Tetragonal HfTaCoSi2 from first principles

HfTaCoSi2 was modelled from HfZrCoSi2 (I-4m2; itself made from Co2ZrSi2 by substitution) by replacing Zr by Ta.

We optimised the atoms and lattice with plane-wave PBEsol in VASP, keeping the symmetry. We then ran the hybrid HSE06 (our DFT code) on the result.

Computing times, on virtual CPUs of a shared Intel Xeon server
Method | k-points | One run
PBEsol (VASP) | 10×10×10 | not given
r2SCAN (our DFT code) | 10×10×10 | 2.2 min on 1 CPU
MN12-SX (VASP) | 8×8×8 | not given
HSE06 (our DFT code) | 8×8×8 | 3.4 min on 8 CPUs
PBEsol+DMFT (w2dynamics) | 12×12×12 | not given
One run is the wall time to compute the 5-atom cell from scratch, at fixed geometry with those k-points, plus any analysis of its bands, orbitals and charges, which differs between methods. MN12-SX (VASP) takes its exact exchange from every second k-point along each axis. DMFT's k-points and times are for primitive cells, which can have fewer atoms, and one run covers its bands and all the iterations of its loop.

A machine-learned potential finds that this structure, once disturbed, distorts and gains at least 289 meV per atom. The anisotropy is the energy with the spins across an axis, as a mean over such directions, less that with them along it. Here that axis is the crystal's main axis of symmetry. It is the spin-orbit part alone, with no dipolar or shape energy, for a perfectly ordered crystal at 0 K, from the magnetic force theorem on a finer k-mesh than the one listed (in the first method, 18×18×18). In tests on 17 metals, PBEsol gave the measured sign for 16, but came within a factor of two for only 10. HSE06 tends to make a metal's bands too wide and its moments too large, so a GGA is often nearer to measurement. Bulk HfTaCoSi2 was computed with parallel spins. At its relaxed geometry under PBEsol, the lower of two antiparallel starts ends within 15 meV per magnetic atom, so the true order is left open.

The crystal is tetragonal (I-4m2). Its primitive cell in POSCAR format:
HfTaCoSi2
1.0
0 -3.6136 0
-3.6136 0 0
1.8068 -1.8068 -5.8451
Si Co Ta Hf
2 1 1 1
Direct
0.4028 0.5972 0.1943
0.5972 0.4028 0.8057
0.25 0.25 0.5
0 0 0
0.75 0.75 0.5

Formation energy (eV/atom): PBEsol gives −0.158
Spin moment per atom (μB): PBEsol gives 0.21, HSE06 gives 0.50
Volume per atom (Å³): PBEsol gives 15.26
Magnetocrystalline anisotropy (positive for an easy axis), in meV/atom: PBEsol gives 0.046

It has no band gap in PBEsol, and the states at the Fermi level are mainly Co d and Ta d. It has none in MN12-SX or HSE06 either. In our DFT code, PBEsol gives a magnetocrystalline anisotropy (positive for an easy axis) of 0.066 meV/atom. LDA in our DFT code disagrees on the spin moment per atom, giving 0.00 μB. Dynamical mean-field theory (PBEsol+DMFT in w2dynamics; U = 7.3 eV and J = 0.88 eV on Co d) describes the paramagnet at 600 K. Such results depend on U and J. The paramagnet is a Fermi liquid. It has a mass enhancement of 1.3 and no large unscreened d moment.

At 0 K, PBEsol in our DFT code finds it unstable, with imaginary vibration at the zone centre (down to 106i cm⁻¹).